Tetragonal MnNiZn2 from first principles

The starting structure is that of MnZn (Pm-3m), with half of the Mn replaced by Ni in one ordered arrangement.

How was it computed?
VASP relaxed the cell in LDA, with PBE PAW potentials (Mn_pv, Ni, Zn), a 500 eV cutoff, Gaussian smearing of 0.1 eV. That geometry also served for PBE (Quantum ESPRESSO) and all-electron PBEsol (FLEUR). A copy was also relaxed with the machine-learned potential PET-OMat-S.

Computing times, on virtual CPUs of a shared server
Method | k-points | One run
LDA (VASP) | 15×15×6 | not given
PBE (Quantum ESPRESSO) | 15×15×6 | 4.8 min on 2 CPUs
PBEsol (FLEUR) | 15×15×6 | not given
PET-OMat-S | n/a | under 1 s on 1 CPU
One run is the wall time to compute the 4-atom cell from scratch, at fixed geometry with those k-points, plus any analysis of its bands, orbitals and charges, which differs between methods.

The density of states is a broadened average over interpolated bands, and can be 20% or more from the value at the Fermi level itself. The formation energy's elemental references include antiferromagnetic fcc Mn. Bulk MnNiZn2 was computed with parallel spins. At its relaxed geometry under LDA, the lower of two antiparallel starts ends within 15 meV per magnetic atom, so the true order is left open.

Where are the atoms?
The crystal is tetragonal (P4/mmm). Its primitive cell in extended XYZ format, in Å:
4
Lattice="2.6363 0 0 0 2.6363 0 0 0 6.6715" pbc="T T T"
Mn 0 0 0
Ni 0 0 3.336
Zn 1.318 1.318 1.743
Zn 1.318 1.318 4.929

What does the calculation predict?
Formation energy (eV/atom): LDA gives −0.035, PET-OMat-S gives −0.109
Spin moment per atom (μB): LDA gives 0.61, PBE gives 0.68, PBEsol gives 0.67
Volume per atom (Å³): LDA gives 11.59, PET-OMat-S gives 12.76
Bulk modulus (GPa): LDA gives 157, PET-OMat-S gives 117
Density of states at E_F (states/eV per atom): LDA gives 0.66, PBE gives 0.60, PBEsol gives 0.61
Shear modulus (GPa): LDA gives 55, PET-OMat-S gives 57

It has no band gap in LDA, and the states at the Fermi level are mainly Mn d and Ni d.

What is known of its stability?
At 0 K, LDA finds no imaginary vibration at the zone centre.